Crystal record: Ti4N (Cmce)

Ti4N was modelled from Zr4N (Cmce) by replacing Zr by Ti.

r2SCAN: meta-GGA DFT (VASP), gave the structure
PBEsol: plane-wave DFT (Quantum ESPRESSO), relaxed for itself
MACE-MPA-0: machine-learned potential, relaxed for itself
GAM: plane-wave DFT (VASP), at the r2SCAN geometry

Computing times, on virtual CPUs of a shared Intel Xeon server
Method | k-points | One run
r2SCAN (VASP) | 6×6×6 | not given
PBEsol (Quantum ESPRESSO) | 6×6×6 | 8.3 min on 8 CPUs
GAM (VASP) | 6×6×6 | not given
MACE-MPA-0 | n/a | under 1 s on 1 CPU
One run is the wall time to compute the 10-atom cell from scratch, at fixed geometry with those k-points, plus any analysis of its bands, orbitals and charges, which differs between methods.

GAM is a nonseparable gradient functional of the Minnesota family, made for molecules, including those with transition metals. The density of states is a broadened average over interpolated bands, and can be 20% or more from the value at the Fermi level itself.

data_Ti4N
_symmetry_space_group_name_H-M 'Cmce'
_symmetry_Int_Tables_number 64
_cell_length_a 5.862
_cell_length_b 10.415
_cell_length_c 4.818
_cell_angle_alpha 90
_cell_angle_beta 90
_cell_angle_gamma 90
loop_
_atom_site_label
_atom_site_fract_x
_atom_site_fract_y
_atom_site_fract_z
N1 0 0 0
Ti1 0.25 0.4261 0.25
Ti2 0 0.1689 0.2273

Formation energy (eV/atom): r2SCAN gives −0.880, PBEsol gives −0.876, MACE-MPA-0 gives −0.779
Volume per atom (Å³): r2SCAN gives 14.71, PBEsol gives 14.25, MACE-MPA-0 gives 14.49
Density of states at E_F (states/eV per atom): r2SCAN gives 0.60, PBEsol gives 0.71, GAM gives 0.66

It has no band gap in r2SCAN, and the states at the Fermi level are mainly Ti d.

At 0 K, MACE-MPA-0 finds it unstable against strain.